Relaxed structures: Ti4Ni4In2BiSb

In Ti4Ni4In2BiSb, every Bi atom was replaced by P or As. Each began in the structure of Ti4Ni4In2BiSb, and the atoms and the lattice relaxed within its symmetry.

Ti4Ni4In2SbP (I-4), relaxed in PBEsol (our DFT code):
{"group": "I-4", "cell": {"a": 5.763, "c": 11.526}, "sites": [["In", "2a", 0, 0, 0], ["In", "2c", 0, 0.5, 0.25], ["Ni", "8g", 0.2262, 0.7347, 0.6319], ["P", "2d", 0, 0.5, 0.75], ["Sb", "2b", 0, 0, 0.5], ["Ti", "4e", 0, 0, 0.2465], ["Ti", "4f", 0, 0.5, 0.5011]]}

Ti4Ni4In2SbP (I-4), relaxed in r2SCAN (our DFT code):
{"group": "I-4", "cell": {"a": 5.798, "c": 11.596}, "sites": [["In", "2a", 0, 0, 0], ["In", "2c", 0, 0.5, 0.25], ["Ni", "8g", 0.2262, 0.7349, 0.6317], ["P", "2d", 0, 0.5, 0.75], ["Sb", "2b", 0, 0, 0.5], ["Ti", "4e", 0, 0, 0.2463], ["Ti", "4f", 0, 0.5, 0.5013]]}

Ti4Ni4In2SbP (I-4), relaxed in r2SCAN+rVV10 (our DFT code):
{"group": "I-4", "cell": {"a": 5.78, "c": 11.561}, "sites": [["In", "2a", 0, 0, 0], ["In", "2c", 0, 0.5, 0.25], ["Ni", "8g", 0.2264, 0.7351, 0.6317], ["P", "2d", 0, 0.5, 0.75], ["Sb", "2b", 0, 0, 0.5], ["Ti", "4e", 0, 0, 0.2463], ["Ti", "4f", 0, 0.5, 0.5011]]}

Ti4Ni4In2SbAs (I-4), relaxed in PBEsol (our DFT code):
{"group": "I-4", "cell": {"a": 5.797, "c": 11.606}, "sites": [["As", "2d", 0, 0.5, 0.75], ["In", "2a", 0, 0, 0], ["In", "2c", 0, 0.5, 0.25], ["Ni", "8g", 0.2325, 0.7415, 0.6288], ["Sb", "2b", 0, 0, 0.5], ["Ti", "4e", 0, 0, 0.2465], ["Ti", "4f", 0, 0.5, 0.0006]]}

Ti4Ni4In2SbAs (I-4), relaxed in r2SCAN (our DFT code):
{"group": "I-4", "cell": {"a": 5.832, "c": 11.677}, "sites": [["As", "2d", 0, 0.5, 0.75], ["In", "2a", 0, 0, 0], ["In", "2c", 0, 0.5, 0.25], ["Ni", "8g", 0.2325, 0.7417, 0.6287], ["Sb", "2b", 0, 0, 0.5], ["Ti", "4e", 0, 0, 0.2462], ["Ti", "4f", 0, 0.5, 0.0007]]}

Ti4Ni4In2SbAs (I-4), relaxed in PBEsol+U (VASP):
{"group": "I-4", "cell": {"a": 5.74, "c": 11.484}, "sites": [["As", "2d", 0, 0.5, 0.75], ["In", "2a", 0, 0, 0], ["In", "2c", 0, 0.5, 0.25], ["Ni", "8g", 0.2316, 0.7412, 0.6293], ["Sb", "2b", 0, 0, 0.5], ["Ti", "4e", 0, 0, 0.247], ["Ti", "4f", 0, 0.5, 0.5004]]}

Ti4Ni4In2SbAs (I-4), relaxed in r2SCAN+rVV10 (our DFT code):
{"group": "I-4", "cell": {"a": 5.813, "c": 11.64}, "sites": [["As", "2d", 0, 0.5, 0.75], ["In", "2a", 0, 0, 0], ["In", "2c", 0, 0.5, 0.25], ["Ni", "8g", 0.2326, 0.7417, 0.6287], ["Sb", "2b", 0, 0, 0.5], ["Ti", "4e", 0, 0, 0.2462], ["Ti", "4f", 0, 0.5, 0.0007]]}
